Relaxed structures: CuZrP2

Films of CuZrP2 with (100) faces were cut to different thicknesses. Each has the bulk's composition, and bare surfaces. Indices refer to the conventional cell of the ordered crystal (P4/nmm). The in-plane lattice was held at the bulk's, and all atoms relaxed.

The (100) surface of CuZrP2 (P4/nmm), 3.6 Å film, relaxed in r2SCAN:
8
Lattice="3.5934 0 0 0 9.338 0 0 0 14.7831" pbc="T T F"
P 1.797 8.236 6.219
Cu 0 0.297 6.364
P 0 4.477 6.674
Zr 1.797 2.4 7.297
Zr 0 6.938 7.486
P 1.797 4.861 8.109
Cu 1.797 9.041 8.419
P 0 1.102 8.564

The (100) surface of CuZrP2 (P4/nmm), 3.6 Å film, relaxed in PBEsol:
8
Lattice="3.5667 0 0 0 9.1935 0 0 0 14.7831" pbc="T T F"
P 1.783 8.092 6.247
Cu 0 0.28 6.349
P 0 4.405 6.665
Zr 1.783 2.364 7.233
Zr 0 6.83 7.55
P 1.783 4.789 8.118
Cu 1.783 8.913 8.434
P 0 1.102 8.536

The (100) surface of CuZrP2 (P4/nmm), 5.3 Å film, relaxed in r2SCAN:
12
Lattice="3.5934 0 0 0 9.338 0 0 0 16.5661" pbc="T T F"
P 1.797 7.896 6.409
P 0 4.581 6.545
Cu 0 9.282 6.546
Zr 1.797 2.579 6.718
P 0 1.557 8.283
P 1.797 4.663 8.283
Zr 0 6.826 8.283
Cu 1.797 9.309 8.283
Zr 1.797 2.579 9.848
P 0 4.581 10.021
Cu 0 9.282 10.02
P 1.797 7.896 10.157

The (100) surface of CuZrP2 (P4/nmm), 5.3 Å film, relaxed in PBEsol:
12
Lattice="3.5667 0 0 0 9.1935 0 0 0 16.5661" pbc="T T F"
P 1.783 7.758 6.398
Cu 0 9.154 6.534
P 0 4.523 6.564
Zr 1.783 2.527 6.716
P 0 1.539 8.283
P 1.783 4.595 8.283
Zr 0 6.726 8.283
Cu 1.783 9.148 8.283
Zr 1.783 2.527 9.85
P 0 4.523 10.002
Cu 0 9.154 10.032
P 1.783 7.758 10.168

The (100) surface of CuZrP2 (P4/nmm), 7.1 Å film, relaxed in r2SCAN:
16
Lattice="3.5934 0 0 0 9.338 0 0 0 18.3492" pbc="T T F"
P 0 4.467 6.416
P 1.797 7.888 6.392
Cu 0 9.284 6.584
Zr 1.797 2.613 6.793
Zr 0 6.728 8.095
P 1.797 4.649 8.342
Cu 1.797 9.298 8.294
P 0 1.577 8.358
P 0 4.689 10.007
P 1.797 7.761 9.991
Cu 0 0.04 10.055
Zr 1.797 2.61 10.254
Zr 0 6.725 11.556
Cu 1.797 0.054 11.765
P 1.797 4.871 11.934
P 0 1.45 11.957

The (100) surface of CuZrP2 (P4/nmm), 7.1 Å film, relaxed in PBEsol:
16
Lattice="3.5667 0 0 0 9.1935 0 0 0 18.3492" pbc="T T F"
P 1.783 7.799 6.39
P 0 4.422 6.519
Cu 0 9.19 6.567
Zr 1.783 2.5 6.783
Zr 0 6.65 8.137
P 1.783 4.573 8.297
Cu 1.783 9.169 8.302
P 0 1.581 8.386
Cu 0 0.025 10.047
P 1.783 7.612 9.964
P 0 4.621 10.053
Zr 1.783 2.544 10.212
Zr 0 6.694 11.566
Cu 1.783 0.003 11.782
P 1.783 4.772 11.831
P 0 1.394 11.959

The (100) surface of CuZrP2 (P4/nmm), 8.9 Å film, relaxed in r2SCAN:
20
Lattice="3.5934 0 0 0 9.338 0 0 0 20.1322" pbc="T T F"
P 1.797 7.968 6.437
P 0 4.518 6.463
Cu 0 0.032 6.563
Zr 1.797 2.502 6.72
Zr 0 6.783 8.117
P 1.797 4.655 8.157
P 0 1.582 8.354
Cu 1.797 9.306 8.363
Zr 1.797 2.698 10.066
P 0 4.721 10.066
P 1.797 7.659 10.066
Cu 0 9.276 10.066
P 0 1.582 11.778
Cu 1.797 9.306 11.769
P 1.797 4.655 11.976
Zr 0 6.783 12.016
Zr 1.797 2.502 13.412
Cu 0 0.032 13.569
P 0 4.518 13.669
P 1.797 7.968 13.695

The (100) surface of CuZrP2 (P4/nmm), 8.9 Å film, relaxed in PBEsol:
20
Lattice="3.5667 0 0 0 9.1935 0 0 0 20.1322" pbc="T T F"
P 1.783 7.818 6.445
P 0 4.467 6.504
Cu 0 0.028 6.566
Zr 1.783 2.475 6.733
P 1.783 4.589 8.202
Zr 0 6.687 8.164
P 0 1.569 8.351
Cu 1.783 9.159 8.363
Zr 1.783 2.619 10.066
P 0 4.639 10.066
P 1.783 7.526 10.066
Cu 0 9.147 10.066
P 0 1.569 11.781
Cu 1.783 9.159 11.769
P 1.783 4.589 11.93
Zr 0 6.687 11.968
Zr 1.783 2.475 13.4
Cu 0 0.028 13.566
P 0 4.467 13.628
P 1.783 7.818 13.687
